BeZnB (F-43m)

This crystal was derived from BeAlB (F-43m) by replacing Al by Zn.

How was it computed?
Our DFT code relaxed the cell in r2SCAN, with our DFT code's soft PAW datasets, plane waves to 500 eV, Gaussian smearing of 0.1 eV. A copy was also relaxed with the hybrid HSE06 (our DFT code).

Computing times, on virtual CPUs of a shared AMD EPYC server
Method | k-points | One run
r2SCAN (our DFT code) | 12×12×12 | 17 s on 1 CPU
r2SCAN (GPAW) | 12×12×12 | not given
r2SCAN+SOC (our DFT code) | 12×12×12 | 26 s on 1 CPU
HSE06 (our DFT code) | 10×10×10 | 39 s on 2 CPUs
HISS (our DFT code) | 10×10×10 | 38 s on 2 CPUs
RPA@r2SCAN (VASP) | n/a | not given
One run is the wall time to compute the 3-atom cell from scratch, at fixed geometry with those k-points, plus any analysis of its bands, orbitals and charges, which differs between methods. The RPA's time for a cell covers about twenty starts of its program, on the primitive cell and several k-meshes, which count as one run.

The plasma energy is the unscreened one, from the bands' slopes on the Fermi surface, which was sampled on a fine grid of its own, and not on the k-mesh. It is not the plasmon's energy, which is shifted by transitions between bands. Among metals that have been measured, Drude fits to optical data mostly come within 10% of such values for simple and noble metals. They are up to about 40% lower for transition metals and their compounds, and lower still for strongly correlated ones. The product ρλ of resistivity and mean free path follows from the Fermi surface alone, which was sampled on a fine grid of its own, and not on the k-mesh. It assumes one mean free path λ for all electrons, and gives neither ρ nor λ by itself. The smaller it is, the less resistivity a thin film's or wire's surfaces add. As a guide to real films it is rough: among metals that have been measured, fits to resistivity against thickness match it for some, and are larger for most, at times tenfold. HSE06 tends to make a metal's bands too wide and its moments too large, so a GGA is often nearer to measurement.

Where are the atoms?
The crystal is cubic (F-43m). Its primitive cell in POSCAR format:
BeZnB
1.0
0 2.468 2.468
2.468 0 2.468
2.468 2.468 0
Be B Zn
1 1 1
Direct
0 0 0
0.75 0.75 0.75
0.5 0.5 0.5

What is known of its stability?
At 0 K, PBEsol in our DFT code finds no imaginary vibration in a supercell of 375 atoms. In r2SCAN it is unstable against its elements. The RPA's numerical error is about 5 meV per atom in a crystal with a clear gap and 15 in one without, or at times three times that, so it doesn't resolve smaller differences. In RPA@r2SCAN (VASP), at the r2SCAN geometry, this crystal's formation energy from the elements is 0.301 eV/atom.

What does the calculation predict?
Property | Method and value
Formation energy (eV/atom) | r2SCAN gives 0.258, HSE06 gives 0.343
Volume per atom (Å³) | r2SCAN gives 10.02, HSE06 gives 10.17
Drude plasma energy (mean over directions), in eV | r2SCAN gives 8.74
Resistivity times mean free path, ρλ (mean over directions), in 10⁻¹⁶ Ω m² | r2SCAN gives 6.98

It has no band gap in r2SCAN. It has none in HSE06 or HISS either.